Relaxed structures: MnHgSSe

Films of MnHgSSe with (11-20) faces were cut to different thicknesses. Each has the bulk's composition, and bare surfaces. Indices refer to the conventional cell of the ordered crystal (P3m1). The in-plane lattice was held at the bulk's, and all atoms relaxed.

The (11-20) surface of MnHgSSe (P3m1), 4.1 Å film, spin-polarized, relaxed in PBEsol (Quantum ESPRESSO):
8
Lattice="6.7015 0 0 0 7.1794 0 0 0 15.0718" pbc="T T F"
Se 0.863 3.629 6.289
S 4.412 5.968 6.35
Hg 3.257 3.898 7.18
Mn 6.519 5.65 7.207
Hg 3.257 0.308 7.892
Mn 6.519 2.06 7.865
S 4.412 2.379 8.722
Se 0.863 0.039 8.782

The (11-20) surface of MnHgSSe (P3m1), 6.2 Å film, spin-polarized, relaxed in PBEsol (Quantum ESPRESSO):
12
Lattice="6.7015 0 0 0 7.1794 0 0 0 17.1437" pbc="T T F"
Se 0.757 3.285 6.383
S 4.404 6.144 6.41
Hg 3.072 4.163 6.814
Mn 6.532 5.488 6.94
Hg 3.674 0.159 8.572
Mn 6.691 2.295 8.572
S 4.35 2.583 8.572
Se 0.91 7.058 8.572
Mn 6.532 5.488 10.204
Hg 3.072 4.163 10.33
S 4.404 6.144 10.734
Se 0.757 3.285 10.761

The (11-20) surface of MnHgSSe (P3m1), 8.3 Å film, spin-polarized, relaxed in PBEsol (Quantum ESPRESSO):
16
Lattice="6.7015 0 0 0 7.1794 0 0 0 19.2155" pbc="T T F"
Se 0.711 3.302 6.317
S 4.439 6.122 6.505
Hg 2.961 4.259 6.779
Mn 6.454 5.356 7.29
Mn 6.69 2.278 8.483
S 4.355 2.559 8.458
Hg 3.604 0.142 8.602
Se 0.889 7.092 8.694
Se 0.889 3.503 10.522
Hg 3.604 3.732 10.614
Mn 6.69 5.867 10.733
S 4.355 6.149 10.757
Mn 6.454 1.766 11.925
Hg 2.961 0.669 12.436
S 4.439 2.533 12.71
Se 0.711 6.892 12.898
